Computed properties of NaLaLi2Cl6 (R3)

This crystal was modelled from NaLaIn2I6 (R3) by replacing I by Cl, then replacing In by Li.

Method
r2SCAN: meta-GGA DFT, gave the structure
HSE06: hybrid DFT, relaxed for itself
PBEsol: plane-wave DFT, relaxed for itself

Computing times, on virtual CPUs of a shared AMD EPYC server
Method | k-points | One run
r2SCAN | 4×4×4 | 43 s on 1 CPU
PBEsol | 4×4×4 | 26 s on 1 CPU
r2SCAN+rVV10 | 4×4×4 | 27 s on 1 CPU
r2SCAN0+SOC | 3×3×3 | 5.6 min on 8 CPUs
HSE06 | 3×3×3 | 90 s on 1 CPU
One run is the wall time to compute the 10-atom cell from scratch, at fixed geometry with those k-points, plus any analysis of its bands, orbitals and charges, which differs between methods. Semilocal runs correct the energies, forces and stresses of r2SCAN0+SOC and HSE06 for a coarse k-mesh, and a single run's time leaves them out.

The HSE06 k-mesh is coarse, which can put its gap about 0.05 eV off.

Structure
The crystal is trigonal (R3). Its primitive cell in POSCAR format:
NaLaLi2Cl6
1.0
3.3868 1.9554 6.0308
-3.3868 1.9554 6.0308
0 -3.9107 6.0308
Na Li Cl La
1 2 6 1
Direct
0.9916 0.9916 0.9916
0.697 0.697 0.697
0.1984 0.1984 0.1984
0.8157 0.0593 0.4249
0.0593 0.4249 0.8157
0.4249 0.8157 0.0593
0.5593 0.3163 0.9236
0.3163 0.9236 0.5593
0.9236 0.5593 0.3163
0.4937 0.4937 0.4937

Na has 6 Cl at 2.77 to 2.86 Å; Li has 6 Cl at 2.50 to 2.74 Å; La has 6 Cl at 2.79 to 2.82 Å.

Properties
Property | Method and value
Band gap (eV) | r2SCAN gives 4.97, HSE06 gives 6.60, PBEsol gives 4.48
Formation energy (eV/atom) | r2SCAN gives −2.315, HSE06 gives −2.184, PBEsol gives −2.073
Volume per atom (Å³) | r2SCAN gives 23.96, HSE06 gives 24.45, PBEsol gives 23.21
Mean static permittivity | r2SCAN gives 9.1, PBEsol gives 9.0
Bulk modulus (GPa) | HSE06 gives 18, PBEsol gives 21
Long-wavelength refractive index | r2SCAN gives 1.68, PBEsol gives 1.75

In r2SCAN the gap is direct; the valence edge is mainly Cl p; the conduction edge is mainly La f.

Stability
At 0 K, r2SCAN finds no imaginary vibration at the zone centre.